Computed properties of Pb2PF (R-3m)

The starting structure is that of PbS (Fm-3m), with S replaced by equal parts of P and F in one ordered arrangement.

How was it computed?
We optimised the atoms and lattice with plane-wave r2SCAN in VASP, keeping the symmetry. For comparison we relaxed it with PBE (Quantum ESPRESSO) and the machine-learned potential PET-MAD-S 1.6.

Computing times, on virtual CPUs of a shared server
Method | k-points | One run
r2SCAN (VASP) | 11×11×11 | not given
r2SCAN (GPAW) | 11×11×11 | 5.5 min on 8 CPUs
PBE (Quantum ESPRESSO) | 11×11×11 | not given
rSCAN (VASP) | 11×11×11 | not given
PET-MAD-S 1.6 | n/a | under 1 s on 1 CPU
One run is the wall time to compute the 4-atom cell from scratch, at fixed geometry with those k-points, plus any analysis of its bands, orbitals and charges, which differs between methods.

The density of states is a broadened average over interpolated bands, and can be 20% or more from the value at the Fermi level itself. The formation energy's elemental references include orthorhombic P.

Where are the atoms?
The crystal is trigonal (R-3m). Its primitive cell in fractional coordinates:
a, b, c = 4.145, 4.145, 6.574 Å; α, β, γ = 108.37°, 90°, 120°
F 0 0 0
P 0.5 0 0.5
Pb 0.7467 0.4934 0.2401
Pb 0.2533 0.5066 0.7599

What is known of its stability?
At 0 K, PBE finds a vibration that is very soft or unstable.

What does the calculation predict?
Formation energy (eV/atom): r2SCAN gives −0.936, PBE gives −0.827, PET-MAD-S 1.6 gives −0.938
Bulk modulus (GPa): PET-MAD-S 1.6 gives 48
Density of states within 0.4 eV of E_F (states/eV per atom): r2SCAN gives 0.04, PBE gives 0.06